Crystal record: RbVO2F2 (Pnma)

The starting structure is that of RbPO2F2 (Pnma), with P replaced by V.

VASP relaxed the atoms and the lattice in PBE+U, with PBE PAW potentials (O, F, V_pv, Rb_sv), a 520 eV cutoff, Gaussian smearing of 0.05 eV, U = 3.25 eV on V d and 3×4×3 k-points along the computed cell's own vectors. r2SCAN was run once at that geometry, with no U, from the same starting spins. The spins are collinear and spin–orbit coupling is left out, so no moment has an orbital part. An atom's moment is the part within a sphere round it, so the atoms' moments needn't add up to the cell's.

Computing times, on virtual CPUs of a shared Intel Xeon server
Method | k-points | Work | Runs | Total CPU time
PBE+U (VASP) | 3×4×3 | 1 cell of 24 atoms, relaxed | 4 | 3.2 h
r2SCAN (VASP) | 3×4×3 | 1 cell of 24 atoms, fixed geometry | 1 | 2.1 h
A total includes any relaxation, mostly from another method's geometry, and further runs for band edges, spin states, other properties or references, whose cells and meshes can differ.

The PBE+U formation energy is against the pure elements, each relaxed by the same method but with no U on V. It includes the fitted corrections of Wang et al. (2021) that the Materials Project uses: −0.687 eV for each O, −0.462 eV for each F and −1.700 eV for each V. In a test on known compounds, such values lay typically 0.05 eV per atom from measured enthalpies, and over 0.18 in one case of ten. It doesn't show whether the crystal is stable against other compounds.

The crystal is orthorhombic, Pnma (No. 62), with a = 8.348 Å, b = 6.767 Å, c = 8.441 Å. These and the sites are of the conventional cell, and the computed one has 24 atoms.

Element | Site | Position | Spin moment in PBE+U (μB) | Spin moment in r2SCAN (μB)
O | 8d | 0.1089, 0.0510, 0.7796 | 0.00 | 0.00
F | 4c | 0.2066, 3/4, 0.0489 | 0.00 | 0.00
F | 4c | 0.0602, 3/4, 0.4670 | 0.00 | 0.00
V | 4c | 0.1110, 1/4, 0.6657 | 0.00 | 0.00
Rb | 4c | 0.1253, 1/4, 0.1148 | 0.00 | 0.00

Property | Method and value
Net spin moment of the 24-atom cell | PBE+U gives 0.00 μB, r2SCAN gives 0.01 μB
Formation energy | PBE+U gives −2.715 eV/atom
Volume | PBE+U gives 19.87 Å³ per atom

In PBE+U the state given has no atom with a moment of 0.1 μB or more, and a gap at the computed k-points. Its spins started with sizes of 3 μB on V. The crystal was first relaxed from a start with parallel spins, and two other patterns of signs were then tried at that geometry. Both ended with much the same moments as the first. An order that wasn't tried may lie lower. The relaxation kept the symmetry of the atoms and their starting spins. Any distortions of under 0.02 Å were then averaged out.